Relaxed structures: Nb2B3

In Nb2B3, one B atom in 30 (site 1 of 3) was replaced by Al or Ga. All runs used one cell of 50 atoms, in which the atoms and the lattice relaxed.

Nb2B3 (C2/c), relaxed in r2SCAN:
{"group": "C2/c", "cell": {"a": 3.308, "b": 19.492, "c": 3.128, "beta": 90.01}, "sites": [["B", "4e", 0, 0.3349, 0.75], ["B", "4e", 0, 0.3844, 0.25], ["B", "4e", 0, 0.4771, 0.25], ["Nb", "4e", 0, 0.069, 0.25], ["Nb", "4e", 0, 0.2025, 0.75]]}

Nb2B3 (C2/c), relaxed in PBEsol:
{"group": "C2/c", "cell": {"a": 3.282, "b": 19.416, "c": 3.116, "beta": 90.01}, "sites": [["B", "4e", 0, 0.3347, 0.75], ["B", "4e", 0, 0.3843, 0.25], ["B", "4e", 0, 0.4771, 0.25], ["Nb", "4e", 0, 0.0691, 0.25], ["Nb", "4e", 0, 0.2027, 0.75]]}

Nb2B3 (C2/c), relaxed in HSE06:
{"group": "C2/c", "cell": {"a": 3.289, "b": 19.411, "c": 3.118, "beta": 90.01}, "sites": [["B", "4e", 0, 0.3346, 0.75], ["B", "4e", 0, 0.3843, 0.25], ["B", "4e", 0, 0.4771, 0.25], ["Nb", "4e", 0, 0.069, 0.25], ["Nb", "4e", 0, 0.2025, 0.75]]}

Nb2B3 (C2/c), relaxed in HSE12:
{"group": "C2/c", "cell": {"a": 3.284, "b": 19.388, "c": 3.115, "beta": 90.01}, "sites": [["B", "4e", 0, 0.3345, 0.25], ["B", "4e", 0, 0.3843, 0.75], ["B", "4e", 0, 0.4771, 0.75], ["Nb", "4e", 0, 0.069, 0.75], ["Nb", "4e", 0, 0.2025, 0.25]]}

Al substituting for B (site 1 of 3) in Nb2B3 (C2/c), 1 in 30, relaxed in r2SCAN:
50
Lattice="-3.3215 0 -6.2988 6.6451 0 -3.1506 1.6607 -9.8341 3.1494" pbc="T T T"
B 1.649 -3.394 -6.959
Nb -0.051 -1.317 -7.037
Nb 3.373 -1.317 -7.038
Nb 5 -8.453 -5.51
B 3.323 -6.591 -5.512
Nb -0.011 -3.991 -5.494
Nb 3.323 -4.003 -5.512
B -1.675 -2.274 -5.506
B 1.651 -2.286 -5.506
B 4.995 -2.286 -5.518
B -1.663 -0.441 -5.505
B 1.653 -0.444 -5.516
B 4.993 -0.444 -5.508
B 4.998 -3.394 -4.066
Nb 3.273 -1.317 -3.987
B 0.001 -9.362 -3.937
B 3.321 -9.349 -3.926
B 0.001 -7.554 -3.937
B 3.32 -7.551 -3.931
Nb -1.654 -5.86 -3.935
Nb 1.656 -5.86 -3.939
Nb 4.988 -5.871 -3.942
B -1.665 -3.238 -3.94
B 1.666 -3.238 -3.934
Nb 0.001 -1.357 -3.937
Nb 1.657 -8.467 -2.358
Nb 4.984 -8.466 -2.363
B 0.008 -6.584 -2.361
B 3.327 -6.601 -2.363
B 6.641 -6.601 -2.362
Nb 3.26 -4.055 -2.359
Nb 6.708 -4.055 -2.367
Nb 0.012 -3.991 -2.381
B 1.676 -2.274 -2.368
Al 4.984 -2.287 -2.363
B 1.665 -0.441 -2.369
B 4.984 -0.276 -2.363
B 0.01 -9.373 -0.784
B 3.312 -9.373 -0.791
B 6.647 -9.349 -0.8
B 0.005 -7.563 -0.786
B 3.318 -7.563 -0.789
B 6.648 -7.551 -0.795
Nb 1.661 -5.86 -0.788
Nb 4.979 -5.871 -0.784
B 1.661 -3.239 -0.788
Nb 0.052 -1.317 -0.837
Nb 1.665 -8.467 0.783
Nb 4.968 -8.453 0.784
B 3.314 -6.584 0.786

Al substituting for B (site 1 of 3) in Nb2B3 (C2/c), 1 in 30, relaxed in PBEsol:
50
Lattice="-3.2948 0 -6.2757 6.5915 0 -3.1389 1.6474 -9.7972 3.1378" pbc="T T T"
Nb -0.052 -1.312 -7.01
Nb 3.348 -1.312 -7.01
B 1.634 -3.39 -6.937
Nb 4.959 -8.42 -5.49
B 3.296 -6.562 -5.492
Nb -0.013 -3.98 -5.473
Nb 3.296 -3.991 -5.492
B -1.664 -2.268 -5.485
B 1.638 -2.279 -5.489
B 4.955 -2.279 -5.495
B -1.651 -0.439 -5.484
B 1.638 -0.443 -5.497
B 4.954 -0.443 -5.487
B 4.958 -3.39 -4.047
Nb 3.245 -1.312 -3.974
B 0.001 -9.326 -3.923
B 3.294 -9.314 -3.91
B 0.001 -7.523 -3.923
B 3.293 -7.52 -3.917
Nb -1.641 -5.834 -3.92
Nb 1.642 -5.834 -3.925
Nb 4.948 -5.847 -3.928
B -1.652 -3.23 -3.923
B 1.653 -3.23 -3.922
Nb 0.001 -1.352 -3.923
Nb 4.944 -8.433 -2.354
B 0.008 -6.556 -2.353
B 3.299 -6.572 -2.355
B 6.588 -6.572 -2.354
Nb 0.014 -3.98 -2.372
Nb 3.234 -4.045 -2.351
Nb 6.653 -4.045 -2.357
B 1.665 -2.268 -2.36
Al 4.944 -2.278 -2.354
B 1.652 -0.439 -2.361
B 4.944 -0.275 -2.354
Nb 1.644 -8.433 -2.35
B 0.011 -9.337 -0.781
B 3.285 -9.337 -0.789
B 6.593 -9.314 -0.798
B 0.005 -7.531 -0.783
B 3.291 -7.531 -0.786
B 6.595 -7.52 -0.791
Nb 1.648 -5.835 -0.785
Nb 4.939 -5.847 -0.781
B 1.648 -3.231 -0.785
Nb 0.053 -1.312 -0.836
Nb 1.652 -8.433 0.78
Nb 4.929 -8.42 0.781
B 3.288 -6.556 0.783

Al substituting for B (site 1 of 3) in Nb2B3 (C2/c), 1 in 30, relaxed in HSE06:
50
Lattice="-3.3015 0 -6.2791 6.6048 0 -3.1405 1.6508 -9.7946 3.1396" pbc="T T T"
Nb -0.052 -1.311 -7.015
Nb 3.354 -1.312 -7.015
B 1.639 -3.388 -6.941
Nb 4.968 -8.418 -5.492
B 3.303 -6.558 -5.495
Nb -0.011 -3.976 -5.477
Nb 3.303 -3.987 -5.495
B -1.666 -2.268 -5.488
B 1.641 -2.279 -5.491
B 4.964 -2.279 -5.499
B -1.653 -0.44 -5.488
B 1.643 -0.443 -5.498
B 4.963 -0.443 -5.492
B 4.967 -3.388 -4.049
Nb 3.252 -1.312 -3.974
B 0 -9.323 -3.925
B 3.301 -9.312 -3.913
B 0 -7.521 -3.925
B 3.3 -7.519 -3.919
Nb -1.644 -5.835 -3.923
Nb 1.645 -5.835 -3.926
Nb 4.958 -5.847 -3.93
B -1.655 -3.232 -3.927
B 1.656 -3.232 -3.923
Nb 0 -1.352 -3.925
Nb 1.648 -8.431 -2.35
Nb 4.954 -8.43 -2.355
B 0.008 -6.551 -2.353
B 3.307 -6.568 -2.356
B 6.601 -6.568 -2.355
Nb 0.011 -3.976 -2.372
Nb 3.241 -4.04 -2.352
Nb 6.666 -4.04 -2.359
B 1.666 -2.268 -2.361
Al 4.954 -2.278 -2.355
B 1.654 -0.44 -2.361
B 4.954 -0.278 -2.355
B 0.011 -9.335 -0.782
B 3.291 -9.335 -0.789
B 6.606 -9.312 -0.797
B 0.005 -7.531 -0.784
B 3.298 -7.531 -0.786
B 6.607 -7.519 -0.792
Nb 1.651 -5.835 -0.785
Nb 4.95 -5.847 -0.781
B 1.651 -3.234 -0.785
Nb 0.053 -1.311 -0.835
Nb 1.655 -8.431 0.78
Nb 4.939 -8.418 0.782
B 3.294 -6.551 0.783

Al substituting for B (site 1 of 3) in Nb2B3 (C2/c), 1 in 30, relaxed in HSE12:
50
Lattice="-3.2969 0 -6.2737 6.5953 0 -3.1377 1.6484 -9.7833 3.1368" pbc="T T T"
Nb -0.051 -1.31 -7.009
Nb 3.349 -1.311 -7.01
B 1.637 -3.384 -6.936
Nb 4.961 -8.408 -5.487
B 3.298 -6.549 -5.49
Nb -0.01 -3.971 -5.473
Nb 3.298 -3.982 -5.49
B -1.663 -2.265 -5.483
B 1.639 -2.276 -5.486
B 4.957 -2.276 -5.494
B -1.651 -0.439 -5.484
B 1.641 -0.442 -5.493
B 4.955 -0.442 -5.487
B 4.959 -3.384 -4.044
Nb 3.247 -1.311 -3.97
B 0 -9.312 -3.921
B 3.297 -9.302 -3.91
B 0 -7.512 -3.921
B 3.295 -7.511 -3.916
Nb -1.642 -5.829 -3.92
Nb 1.643 -5.829 -3.923
Nb 4.95 -5.841 -3.926
B -1.653 -3.231 -3.923
B 1.654 -3.231 -3.919
Nb 0 -1.351 -3.921
Nb 4.947 -8.42 -2.353
B 3.302 -6.559 -2.354
B 6.591 -6.559 -2.352
B 0.008 -6.542 -2.351
Nb 0.011 -3.971 -2.37
Nb 6.656 -4.035 -2.357
B 1.664 -2.265 -2.359
Al 4.947 -2.276 -2.353
B 1.651 -0.439 -2.359
B 4.947 -0.279 -2.353
Nb 1.645 -8.421 -2.348
Nb 3.237 -4.035 -2.35
B 0.011 -9.324 -0.781
B 3.286 -9.324 -0.788
B 6.596 -9.302 -0.797
B 0.005 -7.522 -0.784
B 3.293 -7.522 -0.785
B 6.598 -7.511 -0.791
Nb 1.649 -5.829 -0.784
Nb 4.943 -5.841 -0.78
B 1.649 -3.232 -0.784
Nb 0.052 -1.31 -0.834
Nb 1.652 -8.421 0.779
Nb 4.932 -8.408 0.781
B 3.289 -6.542 0.782

Ga substituting for B (site 1 of 3) in Nb2B3 (C2/c), 1 in 30, relaxed in r2SCAN:
50
Lattice="-3.3264 0 -6.2975 6.6545 0 -3.1496 1.6632 -9.8245 3.1487" pbc="T T T"
B 1.652 -3.392 -6.964
Nb -0.073 -1.315 -7.034
Nb 3.395 -1.315 -7.028
Nb 5.007 -8.447 -5.509
B 3.328 -6.584 -5.511
Nb -0.012 -3.987 -5.494
Nb 3.328 -3.996 -5.511
B -1.671 -2.271 -5.502
B 1.651 -2.282 -5.51
B 5.004 -2.282 -5.512
B -1.67 -0.439 -5.497
B 1.649 -0.445 -5.525
B 5.006 -0.445 -5.496
B 5.003 -3.392 -4.058
Nb 3.26 -1.315 -3.994
B 0 -9.353 -3.936
B 3.325 -9.344 -3.928
B 0 -7.547 -3.936
B 3.324 -7.544 -3.932
Nb -1.657 -5.854 -3.933
Nb 1.658 -5.854 -3.939
Nb 4.996 -5.865 -3.938
B -1.665 -3.237 -3.937
B 1.666 -3.237 -3.935
Nb 0 -1.354 -3.936
Nb 1.658 -8.46 -2.358
Nb 4.991 -8.462 -2.362
B 0.008 -6.577 -2.359
B 3.329 -6.593 -2.364
B 6.653 -6.593 -2.361
Nb 3.26 -4.055 -2.36
Nb 6.722 -4.055 -2.364
Nb 0.013 -3.987 -2.378
B 1.672 -2.271 -2.371
Ga 4.991 -2.265 -2.362
B 1.67 -0.439 -2.375
B 4.991 -0.27 -2.362
B 0.011 -9.365 -0.778
B 3.316 -9.365 -0.796
B 6.657 -9.344 -0.796
B 0.004 -7.556 -0.784
B 3.323 -7.556 -0.791
B 6.657 -7.544 -0.793
Nb 1.664 -5.855 -0.787
Nb 4.986 -5.865 -0.787
B 1.664 -3.239 -0.787
Nb 0.074 -1.315 -0.839
Nb 1.669 -8.46 0.784
Nb 4.975 -8.447 0.785
B 3.319 -6.577 0.785

Ga substituting for B (site 1 of 3) in Nb2B3 (C2/c), 1 in 30, relaxed in PBEsol:
50
Lattice="-3.2995 0 -6.2741 6.6005 0 -3.1379 1.6497 -9.7873 3.1371" pbc="T T T"
Nb -0.069 -1.311 -7.006
Nb 3.363 -1.311 -7.001
B 1.638 -3.387 -6.941
Nb 4.965 -8.414 -5.488
B 3.301 -6.554 -5.49
Nb -0.014 -3.975 -5.474
Nb 3.301 -3.984 -5.49
B -1.66 -2.264 -5.481
B 1.638 -2.276 -5.491
B 4.963 -2.276 -5.49
B -1.657 -0.437 -5.477
B 1.635 -0.444 -5.504
B 4.966 -0.444 -5.477
B 4.963 -3.387 -4.04
Nb 3.238 -1.311 -3.98
B 0 -9.318 -3.922
B 3.297 -9.309 -3.911
B 0 -7.516 -3.922
B 3.297 -7.513 -3.917
Nb -1.644 -5.828 -3.918
Nb 1.644 -5.828 -3.925
Nb 4.955 -5.84 -3.924
B -1.652 -3.229 -3.921
B 1.653 -3.229 -3.922
Nb 0 -1.35 -3.922
Nb 4.95 -8.429 -2.353
B 3.301 -6.563 -2.355
B 6.6 -6.563 -2.352
B 0.007 -6.549 -2.351
Nb 0.014 -3.975 -2.369
Nb 3.234 -4.043 -2.352
Nb 6.667 -4.043 -2.355
B 1.661 -2.264 -2.362
Ga 4.95 -2.257 -2.353
B 1.658 -0.437 -2.366
B 4.95 -0.27 -2.353
Nb 1.645 -8.427 -2.35
B 0.011 -9.329 -0.776
B 3.29 -9.329 -0.793
B 6.603 -9.309 -0.796
B 0.004 -7.524 -0.782
B 3.296 -7.524 -0.787
B 6.604 -7.513 -0.789
Nb 1.65 -5.83 -0.784
Nb 4.945 -5.84 -0.783
B 1.65 -3.23 -0.784
Nb 0.069 -1.311 -0.837
Nb 1.655 -8.427 0.781
Nb 4.936 -8.414 0.782
B 3.293 -6.549 0.782

Ga substituting for B (site 1 of 3) in Nb2B3 (C2/c), 1 in 30, relaxed in HSE06:
50
Lattice="-3.3064 0 -6.279 6.6138 0 -3.14 1.6532 -9.7873 3.1395" pbc="T T T"
Nb -0.072 -1.309 -7.012
Nb 3.374 -1.31 -7.006
B 1.642 -3.389 -6.944
Nb 4.973 -8.414 -5.493
B 3.307 -6.552 -5.494
Nb -0.012 -3.972 -5.478
Nb 3.307 -3.982 -5.494
B -1.662 -2.264 -5.486
B 1.641 -2.276 -5.495
B 4.973 -2.276 -5.494
B -1.66 -0.437 -5.482
B 1.639 -0.443 -5.507
B 4.975 -0.443 -5.482
B 4.972 -3.389 -4.045
Nb 3.24 -1.31 -3.982
B 0 -9.317 -3.924
B 3.305 -9.309 -3.915
B 0 -7.516 -3.924
B 3.304 -7.513 -3.92
Nb -1.647 -5.831 -3.922
Nb 1.647 -5.831 -3.927
Nb 4.965 -5.843 -3.926
B -1.656 -3.232 -3.925
B 1.656 -3.232 -3.924
Nb 0 -1.35 -3.924
Nb 1.649 -8.427 -2.351
Nb 4.96 -8.428 -2.355
B 3.308 -6.561 -2.357
B 6.612 -6.561 -2.353
B 0.008 -6.546 -2.352
Nb 0.012 -3.972 -2.371
Nb 3.239 -4.042 -2.353
Nb 6.681 -4.042 -2.357
B 1.663 -2.264 -2.363
Ga 4.96 -2.257 -2.355
B 1.66 -0.437 -2.367
B 4.96 -0.268 -2.355
B 0.011 -9.329 -0.777
B 3.295 -9.329 -0.793
B 6.616 -9.309 -0.795
B 0.004 -7.526 -0.783
B 3.303 -7.526 -0.787
B 6.617 -7.513 -0.79
Nb 1.653 -5.832 -0.785
Nb 4.955 -5.843 -0.784
B 1.653 -3.234 -0.785
Nb 0.072 -1.309 -0.837
Nb 1.658 -8.427 0.781
Nb 4.947 -8.414 0.783
B 3.299 -6.546 0.782

Ga substituting for B (site 1 of 3) in Nb2B3 (C2/c), 1 in 30, relaxed in HSE12:
50
Lattice="-3.3018 0 -6.2737 6.6044 0 -3.1373 1.6509 -9.776 3.1368" pbc="T T T"
Nb -0.072 -1.308 -7.007
Nb 3.37 -1.308 -7.001
B 1.64 -3.385 -6.939
Nb 4.966 -8.404 -5.488
B 3.302 -6.542 -5.49
Nb -0.011 -3.967 -5.474
Nb 3.302 -3.977 -5.49
B -1.66 -2.262 -5.481
B 1.639 -2.273 -5.49
B 4.966 -2.273 -5.489
B -1.657 -0.436 -5.477
B 1.637 -0.442 -5.502
B 4.968 -0.442 -5.477
B 4.965 -3.385 -4.04
Nb 3.235 -1.308 -3.979
B 0 -9.307 -3.921
B 3.3 -9.299 -3.912
B 0 -7.507 -3.921
B 3.299 -7.505 -3.917
Nb -1.644 -5.824 -3.918
Nb 1.645 -5.824 -3.924
Nb 4.958 -5.837 -3.923
B -1.654 -3.23 -3.922
B 1.654 -3.23 -3.92
Nb 0 -1.349 -3.921
Nb 4.953 -8.419 -2.353
B 3.304 -6.552 -2.355
B 6.603 -6.552 -2.351
B 0.008 -6.536 -2.35
Nb 0.011 -3.967 -2.368
Nb 3.235 -4.037 -2.351
Nb 6.671 -4.037 -2.355
B 1.66 -2.262 -2.361
Ga 4.953 -2.255 -2.353
B 1.657 -0.436 -2.365
B 4.953 -0.268 -2.353
Nb 1.647 -8.417 -2.349
B 0.012 -9.319 -0.776
B 3.291 -9.319 -0.792
B 6.606 -9.299 -0.794
B 0.004 -7.517 -0.782
B 3.299 -7.517 -0.787
B 6.607 -7.505 -0.789
Nb 1.651 -5.825 -0.784
Nb 4.948 -5.837 -0.783
B 1.651 -3.232 -0.784
Nb 0.072 -1.308 -0.836
Nb 1.656 -8.417 0.781
Nb 4.941 -8.404 0.782
B 3.294 -6.536 0.781
